Ti2AgNiAl2 (P-6m2)

Ti2AgNiAl2 was built from Ti2PtNiAl2 (P-6m2) by replacing Pt by Ag.

How was it computed?
We optimised the atoms and lattice with plane-wave r2SCAN in our DFT code, keeping the symmetry. For comparison we relaxed it with PBEsol (our DFT code).

Computing times, on virtual CPUs of a shared AMD EPYC server
Method | k-points | One run
r2SCAN (our DFT code) | 11×11×8 | 67 s on 1 CPU
PBEsol (our DFT code) | 11×11×8 | 46 s on 1 CPU
LAK (VASP) | 11×11×8 | not given
OFR2 (VASP) | 11×11×8 | not given
HSE06 (our DFT code) | 9×9×7 | 67 s on 6 CPUs
HISS (our DFT code) | 9×9×7 | 95 s on 6 CPUs
One run is the wall time to compute the 6-atom cell from scratch, at fixed geometry with those k-points, plus any analysis of its bands, orbitals and charges, which differs between methods.

The properties listed below are for a state with no moment on Ni. The plasma energy is the unscreened one, from the bands' slopes on the Fermi surface, which was sampled on a fine grid of its own, and not on the k-mesh. It is not the plasmon's energy, which is shifted by transitions between bands. Among metals that have been measured, Drude fits to optical data mostly come within 10% of such values for simple and noble metals. They are up to about 40% lower for transition metals and their compounds, and lower still for strongly correlated ones. The mean over directions is a root mean square, and can be far from the value in any one direction: here the values in the basal plane and along c differ by a factor of up to 2.6. The product ρλ of resistivity and mean free path follows from the Fermi surface alone, which was sampled on a fine grid of its own, and not on the k-mesh. It assumes one mean free path λ for all electrons, and gives neither ρ nor λ by itself. The smaller it is, the less resistivity a thin film's or wire's surfaces add. As a guide to real films it is rough: among metals that have been measured, fits to resistivity against thickness match it for some, and are larger for most, at times tenfold. The mean over directions is a harmonic one, and can be far from the value in any one direction: here the values in the basal plane and along c differ by a factor of up to 6.1.

Where are the atoms?
The crystal is hexagonal (P-6m2). Its primitive cell in JSON:
{"lattice_angstrom": [[4.3459, 0.0, 0.0], [-2.173, 3.7637, 0.0], [0.0, 0.0, 5.549]], "species": ["Al", "Al", "Ti", "Ti", "Ni", "Ag"], "fractional": [[0.3333, 0.6667, 0.5], [0.6667, 0.3333, 0.0], [0.0, 0.0, 0.2377], [0.0, 0.0, 0.7623], [0.3333, 0.6667, 0.0], [0.6667, 0.3333, 0.5]]}

What does the calculation predict?
Method | Formation energy (eV/atom) | Volume per atom (Å³) | Drude plasma energy (mean over directions), in eV | Resistivity times mean free path, ρλ (mean over directions), in 10⁻¹⁶ Ω m²
r2SCAN | −0.304 | 15.13 | 4.21 | 9.89
PBEsol | −0.325 | 14.86 | 4.14 | 9.96

It has no band gap in r2SCAN, and the states at the Fermi level are mainly Ti d. It has none in HSE06 or HISS either.

What is known of its stability?
At 0 K, PBEsol finds an imaginary vibration in a supercell of 192 atoms, which may only come from too few k-points.